Relaxed structures: BaIr4Si4

Films of BaIr4Si4 with (001) faces were cut to different thicknesses. Each has the bulk's composition, and bare surfaces. Indices refer to the conventional cell of the ordered crystal (I4/m). The in-plane lattice was held at the bulk's, and all atoms relaxed.

The (001) surface of BaIr4Si4 (I4/m), 4.1 Å film, relaxed in r2SCAN:
18
Lattice="8.8144 0 0 0 8.8144 0 0 0 15.0473" pbc="T T F"
Si 2.17 1.418 6.411
Si 7.396 2.17 6.411
Ba 4.407 4.407 6.379
Si 1.418 6.645 6.411
Si 6.645 7.396 6.411
Ir 5.791 0.651 6.758
Ir 0.651 3.023 6.758
Ir 8.163 5.791 6.758
Ir 3.023 8.163 6.758
Ir 3.756 1.384 8.29
Ir 7.43 3.756 8.29
Ir 1.384 5.059 8.29
Ir 5.059 7.43 8.29
Si 5.825 2.237 8.637
Si 2.237 2.989 8.637
Si 6.577 5.825 8.637
Si 2.989 6.577 8.637
Ba 0 0 8.669

The (001) surface of BaIr4Si4 (I4/m), 4.1 Å film, relaxed in PBEsol:
18
Lattice="8.7432 0 0 0 8.7432 0 0 0 15.0473" pbc="T T F"
Si 2.193 1.403 6.38
Si 7.341 2.193 6.38
Si 1.403 6.55 6.38
Si 6.55 7.341 6.38
Ba 4.372 4.372 6.486
Ir 5.704 0.688 6.729
Ir 0.688 3.039 6.729
Ir 8.055 5.704 6.729
Ir 3.039 8.055 6.729
Ir 3.683 1.332 8.318
Ir 7.411 3.683 8.318
Ir 1.332 5.06 8.318
Ir 5.06 7.411 8.318
Ba 0 0 8.561
Si 5.774 2.178 8.667
Si 2.178 2.969 8.667
Si 6.565 5.774 8.667
Si 2.969 6.565 8.667

The (001) surface of BaIr4Si4 (I4/m), 6.1 Å film, relaxed in r2SCAN:
27
Lattice="8.8144 0 0 0 8.8144 0 0 0 17.0947" pbc="T T F"
Ba 4.407 4.407 6.308
Si 2.36 1.419 6.46
Si 7.396 2.36 6.46
Si 1.419 6.455 6.46
Si 6.455 7.396 6.46
Ir 5.711 0.773 6.634
Ir 0.773 3.103 6.634
Ir 8.042 5.711 6.634
Ir 3.103 8.042 6.634
Ba 0 0 8.547
Ir 3.703 1.291 8.547
Si 5.942 2.028 8.547
Si 2.028 2.872 8.547
Ir 7.524 3.703 8.547
Ir 1.291 5.112 8.547
Si 6.787 5.942 8.547
Si 2.872 6.787 8.547
Ir 5.112 7.524 8.547
Ir 5.711 0.773 10.461
Ir 0.773 3.103 10.461
Ir 8.042 5.711 10.461
Ir 3.103 8.042 10.461
Si 2.36 1.419 10.635
Si 7.396 2.36 10.635
Si 1.419 6.455 10.635
Si 6.455 7.396 10.635
Ba 4.407 4.407 10.786

The (001) surface of BaIr4Si4 (I4/m), 6.1 Å film, relaxed in PBEsol:
27
Lattice="8.7432 0 0 0 8.7432 0 0 0 17.0947" pbc="T T F"
Si 2.349 1.414 6.433
Si 7.329 2.349 6.433
Ba 4.372 4.372 6.372
Si 1.414 6.394 6.433
Si 6.394 7.329 6.433
Ir 5.626 0.769 6.623
Ir 0.769 3.117 6.623
Ir 7.974 5.626 6.623
Ir 3.117 7.974 6.623
Ba 0 0 8.547
Ir 3.656 1.248 8.547
Si 5.895 2 8.547
Si 2 2.848 8.547
Ir 7.495 3.656 8.547
Ir 1.248 5.087 8.547
Si 6.743 5.895 8.547
Si 2.848 6.743 8.547
Ir 5.087 7.495 8.547
Ir 5.626 0.769 10.471
Ir 0.769 3.117 10.471
Ir 7.974 5.626 10.471
Ir 3.117 7.974 10.471
Si 2.349 1.414 10.662
Si 7.329 2.349 10.662
Ba 4.372 4.372 10.723
Si 1.414 6.394 10.662
Si 6.394 7.329 10.662

The (001) surface of BaIr4Si4 (I4/m), 8.2 Å film, relaxed in r2SCAN:
36
Lattice="8.8144 0 0 0 8.8144 0 0 0 19.142" pbc="T T F"
Ba 4.407 4.407 6.336
Si 2.374 1.417 6.466
Si 7.398 2.374 6.466
Si 1.417 6.441 6.466
Si 6.441 7.398 6.466
Ir 5.711 0.786 6.616
Ir 0.786 3.104 6.616
Ir 8.028 5.711 6.616
Ir 3.104 8.028 6.616
Ba 0 0 8.474
Ir 3.664 1.283 8.554
Si 5.905 1.985 8.563
Si 1.985 2.91 8.563
Ir 7.532 3.664 8.554
Ir 1.283 5.151 8.554
Si 6.829 5.905 8.563
Si 2.91 6.829 8.563
Ir 5.151 7.532 8.554
Ir 5.69 0.743 10.588
Si 2.422 1.497 10.579
Si 7.317 2.422 10.579
Ir 0.743 3.124 10.588
Ir 8.071 5.69 10.588
Si 1.497 6.392 10.579
Si 6.392 7.317 10.579
Ir 3.124 8.071 10.588
Ba 4.407 4.407 10.668
Ir 3.621 1.303 12.526
Ir 7.511 3.621 12.526
Ir 1.303 5.193 12.526
Ir 5.193 7.511 12.526
Si 5.824 2.034 12.676
Si 2.034 2.991 12.676
Si 6.781 5.824 12.676
Si 2.991 6.781 12.676
Ba 0 0 12.806

The (001) surface of BaIr4Si4 (I4/m), 8.2 Å film, relaxed in PBEsol:
36
Lattice="8.7432 0 0 0 8.7432 0 0 0 19.142" pbc="T T F"
Si 2.382 1.415 6.432
Si 7.328 2.382 6.432
Ba 4.372 4.372 6.415
Si 1.415 6.361 6.432
Si 6.361 7.328 6.432
Ir 5.627 0.79 6.604
Ir 0.79 3.116 6.604
Ir 7.954 5.627 6.604
Ir 3.116 7.954 6.604
Ba 0 0 8.432
Ir 3.628 1.246 8.552
Si 5.861 1.967 8.559
Si 1.967 2.882 8.559
Ir 7.497 3.628 8.552
Ir 1.246 5.115 8.552
Si 6.777 5.861 8.559
Si 2.882 6.777 8.559
Ir 5.115 7.497 8.552
Ir 5.617 0.744 10.59
Si 2.405 1.489 10.583
Si 7.254 2.405 10.583
Ir 0.744 3.126 10.59
Ir 7.999 5.617 10.59
Si 1.489 6.338 10.583
Si 6.338 7.254 10.583
Ir 3.126 7.999 10.59
Ba 4.372 4.372 10.71
Ir 3.582 1.256 12.538
Ir 7.487 3.582 12.538
Ir 1.256 5.161 12.538
Ir 5.161 7.487 12.538
Ba 0 0 12.727
Si 5.786 1.99 12.71
Si 1.99 2.957 12.71
Si 6.754 5.786 12.71
Si 2.957 6.754 12.71
